Crystal record: Hf10CoSb5 (I422)

The starting structure is that of Hf10MnSb5 (I422), with Mn replaced by Co.

Method
VASP relaxed the atoms and the lattice in PBE, with PBE PAW potentials (Co, Sb, Hf_pv), a 520 eV cutoff, Gaussian smearing of 0.1 eV and 5×5×5 k-points along the computed cell's own vectors. The spins are collinear and spin–orbit coupling is left out, so no moment has an orbital part. An atom's moment is the part within a sphere round it, so the atoms' moments needn't add up to the cell's. In a test, such moments on V to Ni lay typically 0.2 to 0.4 μB from measured ordered moments.

Computing times, on virtual CPUs of a shared Intel Xeon server
Method | k-points | Work | Runs | Total CPU time
PBE (VASP) | 5×5×5 | 1 cell of 16 atoms, relaxed | 3 | 90 min
A total includes any relaxation, mostly from another method's geometry, and further runs for band edges, spin states, other properties or references, whose cells and meshes can differ.

The PBE formation energy is against the pure elements, each relaxed by the same method, and has no fitted corrections. In a test on known compounds, such values lay typically 0.05 eV per atom from measured enthalpies, and over 0.18 in one case of ten. It doesn't show whether the crystal is stable against other compounds.

Results
Net spin moment of the 16-atom cell: PBE gives 0.77 μB
Formation energy: PBE gives −0.464 eV/atom
Volume: PBE gives 20.95 Å³ per atom

In PBE the state given has parallel spins, and no gap or one of under 0.1 eV. Its spins started with sizes of 2.5 μB on Co. The crystal was relaxed from a start with parallel spins. No other order was tried, so the true one is left open. The relaxation kept the symmetry of the atoms and their starting spins. Any distortions of under 0.02 Å were then averaged out.

Structure
The crystal is tetragonal, I422 (No. 97), with a = 11.005 Å, c = 5.534 Å. These and the sites are of the conventional cell, and the computed one has 16 atoms.

Element | Site | Position | Spin moment in PBE (μB)
Co | 2b | 0, 0, 1/2 | 0.56
Sb | 8j | 0.1644, 0.3356, 1/4 | 0.00
Sb | 2a | 0, 0, 0 | 0.00
Hf | 16k | 0.2152, 0.0751, 0.2593 | 0.02
Hf | 4c | 0, 1/2, 0 | 0.01